Relaxed structures: IrCoNiSi6

In IrCoNiSi6 at 4.5 GPa, every Ni atom was replaced by Ti, Pd or Pt. Each began in the structure of IrCoNiSi6, and the atoms and the lattice relaxed at 4.5 GPa within its symmetry.

IrCoNiSi6 (P3m1), at 4.5 GPa, relaxed in SCAN (VASP):
{"group": "P3m1", "cell": {"a": 3.818, "c": 9.357}, "sites": [["Co", "1b", "1/3", "2/3", 0.6591], ["Ir", "1a", 0, 0, 0.0016], ["Ni", "1c", "2/3", "1/3", 0.3397], ["Si", "1a", 0, 0, 0.2612], ["Si", "1a", 0, 0, 0.7366], ["Si", "1b", "1/3", "2/3", 0.4201], ["Si", "1b", "1/3", "2/3", 0.8983], ["Si", "1c", "2/3", "1/3", 0.0941], ["Si", "1c", "2/3", "1/3", 0.5893]]}

IrCoTiSi6 (P3m1), at 4.5 GPa, relaxed in PBEsol (our DFT code):
{"group": "P3m1", "cell": {"a": 3.661, "c": 11.024}, "sites": [["Co", "1b", "1/3", "2/3", 0.6773], ["Ir", "1a", 0, 0, 0.9828], ["Si", "1a", 0, 0, 0.2056], ["Si", "1a", 0, 0, 0.7528], ["Si", "1b", "1/3", "2/3", 0.4749], ["Si", "1b", "1/3", "2/3", 0.8809], ["Si", "1c", "2/3", "1/3", 0.0966], ["Si", "1c", "2/3", "1/3", 0.5905], ["Ti", "1c", "2/3", "1/3", 0.3385]]}

IrCoPdSi6 (P3m1), at 4.5 GPa, relaxed in PBEsol (our DFT code):
{"group": "P3m1", "cell": {"a": 3.903, "c": 9.616}, "sites": [["Co", "1b", "1/3", "2/3", 0.6653], ["Ir", "1a", 0, 0, 0.9953], ["Pd", "1c", "2/3", "1/3", 0.3396], ["Si", "1a", 0, 0, 0.247], ["Si", "1a", 0, 0, 0.739], ["Si", "1b", "1/3", "2/3", 0.4336], ["Si", "1b", "1/3", "2/3", 0.8996], ["Si", "1c", "2/3", "1/3", 0.0801], ["Si", "1c", "2/3", "1/3", 0.6006]]}

IrCoPtSi6 (P3m1), at 4.5 GPa, relaxed in PBEsol (our DFT code):
{"group": "P3m1", "cell": {"a": 3.906, "c": 9.66}, "sites": [["Co", "1b", "1/3", "2/3", 0.6663], ["Ir", "1a", 0, 0, 0.9948], ["Pt", "1c", "2/3", "1/3", 0.3393], ["Si", "1a", 0, 0, 0.2447], ["Si", "1a", 0, 0, 0.739], ["Si", "1b", "1/3", "2/3", 0.4361], ["Si", "1b", "1/3", "2/3", 0.8997], ["Si", "1c", "2/3", "1/3", 0.079], ["Si", "1c", "2/3", "1/3", 0.601]]}

IrCoPtSi6 (P3m1), at 4.5 GPa, relaxed in SCAN (VASP):
{"group": "P3m1", "cell": {"a": 3.909, "c": 9.558}, "sites": [["Co", "1b", "1/3", "2/3", 0.666], ["Ir", "1a", 0, 0, 0.995], ["Pt", "1c", "2/3", "1/3", 0.3394], ["Si", "1a", 0, 0, 0.2469], ["Si", "1a", 0, 0, 0.7374], ["Si", "1b", "1/3", "2/3", 0.4336], ["Si", "1b", "1/3", "2/3", 0.9017], ["Si", "1c", "2/3", "1/3", 0.0777], ["Si", "1c", "2/3", "1/3", 0.6024]]}
